Computed properties of AgH4MoNSe4 (I-4)

This crystal was derived from AgH4MoNS4 (I-4) by replacing S by Se.

Method
The geometry is from HSE06+D3 (VASP, 520 eV cutoff) under symmetry constraints. Values from r2SCAN+D3(BJ) (our DFT code) and the machine-learned potential PET-OMAD-S+D3(BJ) follow a separate relaxation.

Computing times, on virtual CPUs of a shared AMD EPYC server
Method | k-points | One run
HSE06+D3 (VASP) | 2×2×2 | not given
r2SCAN+D3(BJ) (our DFT code) | 6×6×6 | 94 s on 1 CPU
MS2 (GPAW) | 6×6×6 | not given
rMGGAC (VASP) | 6×6×6 | not given
B1WC (VASP) | 3×3×3 | not given
PET-OMAD-S+D3(BJ) | n/a | under 1 s on 1 CPU
One run is the wall time to compute the 11-atom cell from scratch, at fixed geometry with those k-points, plus any analysis of its bands, orbitals and charges, which differs between methods. Semilocal runs correct the energies, forces and stresses of HSE06+D3 (VASP) for a coarse k-mesh, and a single run's time leaves them out.

HSE06+D3 (VASP): In tests on layered crystals, this functional mostly had a layer's own lattice within 1%, but put the layers 2 to 3% too far apart. The HSE06+D3 k-mesh is coarse, which can put its gap about 0.1 eV off.

Properties
Property | HSE06+D3 | r2SCAN+D3(BJ) | PET-OMAD-S+D3(BJ)
Band gap (eV) | 1.57 | 1.01 | n/a
Formation energy (eV/atom) | n/a | −0.352 | n/a
Volume per atom (Å³) | 18.19 | 17.95 | 16.11
Harmonic-mean electron mass (m_e) | n/a | 2.596 | n/a
Harmonic-mean hole mass (m_e) | n/a | 1.07 | n/a
Highest TO phonon at Γ (cm⁻¹) | 3403 | 3367 | 3201

In HSE06+D3 the gap is indirect; the valence edge is mainly Se p; the conduction edge is mainly Mo d and Se p. rMGGAC in the program VASP disagrees on the harmonic-mean electron mass, giving 1.494 m_e.

Stability
At 0 K, HSE06+D3 finds it unstable, with imaginary vibration at the zone centre (down to 162i cm⁻¹).

Structure
data_AgH4MoNSe4
_symmetry_space_group_name_H-M 'I-4'
_symmetry_Int_Tables_number 82
_cell_length_a 8.221
_cell_length_b 8.221
_cell_length_c 5.922
_cell_angle_alpha 90
_cell_angle_beta 90
_cell_angle_gamma 90
loop_
_atom_site_label
_atom_site_fract_x
_atom_site_fract_y
_atom_site_fract_z
H1 0.4637 0.0963 0.1519
N1 0.5 0 0.25
Se1 0.2936 0.3789 0.2089
Mo1 0 0 0.5
Ag1 0 0 0